Relaxed structures: CdNi2Br6

A uniaxial stress strained a sheet of CdNi2Br6 in its plane, at right angles to a shortest lattice vector. Positive strain is tensile. The atoms and the rest of the lattice relaxed, so that the only stress is the imposed one.

A sheet of CdNi2Br6, spin-polarized, relaxed in PBEsol (VASP):
9
Lattice="9.7597 -1.8507 0 0 3.7013 0 0 0 16.1" pbc="T T F"
Br 1.315 0 6.518
Br 7.4 0 6.62
Br 4.358 1.851 6.694
Ni 3.321 0 8.046
Cd 0 1.851 8.05
Ni 6.439 1.851 8.054
Br 5.402 0 9.406
Br 2.36 1.851 9.48
Br 8.445 1.851 9.582

A sheet of CdNi2Br6, -2% uniaxial strain in its plane, at right angles to a shortest lattice vector, spin-polarized, relaxed in PBEsol (VASP):
9
Lattice="9.5646 -1.8611 0 0 3.7222 0 0 0 16.1" pbc="T T F"
Br 1.271 0 6.499
Br 7.249 0 6.606
Br 4.261 1.861 6.688
Ni 3.249 0 8.045
Cd 0 1.861 8.05
Ni 6.316 1.861 8.055
Br 5.304 0 9.412
Br 2.316 1.861 9.494
Br 8.293 1.861 9.601

A sheet of CdNi2Br6, -1% uniaxial strain in its plane, at right angles to a shortest lattice vector, spin-polarized, relaxed in PBEsol (VASP):
9
Lattice="9.6622 -1.8557 0 0 3.7114 0 0 0 16.1" pbc="T T F"
Br 1.293 0 6.509
Br 7.325 0 6.613
Br 4.31 1.856 6.691
Ni 3.285 0 8.046
Cd 0 1.856 8.05
Ni 6.378 1.856 8.054
Br 5.353 0 9.409
Br 2.337 1.856 9.486
Br 8.369 1.856 9.591

A sheet of CdNi2Br6, +1% uniaxial strain in its plane, at right angles to a shortest lattice vector, spin-polarized, relaxed in PBEsol (VASP):
9
Lattice="9.8574 -1.8459 0 0 3.6917 0 0 0 16.1" pbc="T T F"
Br 1.335 0 6.528
Br 7.474 0 6.627
Br 4.405 1.846 6.697
Ni 3.357 0 8.047
Cd 0 1.846 8.05
Ni 6.5 1.846 8.053
Br 5.452 0 9.403
Br 2.383 1.846 9.473
Br 8.522 1.846 9.572

A sheet of CdNi2Br6, +2% uniaxial strain in its plane, at right angles to a shortest lattice vector, spin-polarized, relaxed in PBEsol (VASP):
9
Lattice="9.955 -1.8414 0 0 3.6827 0 0 0 16.1" pbc="T T F"
Br 1.355 0 6.538
Br 7.547 0 6.632
Br 4.451 1.841 6.701
Ni 3.394 0 8.048
Cd 0 1.841 8.05
Ni 6.561 1.841 8.052
Br 5.504 0 9.399
Br 2.408 1.841 9.468
Br 8.6 1.841 9.562

A sheet of CdNi2Br6, +2% uniaxial strain in its plane, at right angles to a shortest lattice vector, other dimensions held, spin-polarized, relaxed in PBEsol (VASP):
9
Lattice="9.955 -1.8507 0 0 3.7014 0 0 0 16.1" pbc="T T F"
Br 1.353 0 6.544
Br 7.544 0 6.635
Br 4.449 1.851 6.704
Ni 3.395 0 8.049
Cd 0 1.851 8.05
Ni 6.56 1.851 8.051
Br 5.506 0 9.396
Br 2.411 1.851 9.465
Br 8.602 1.851 9.556
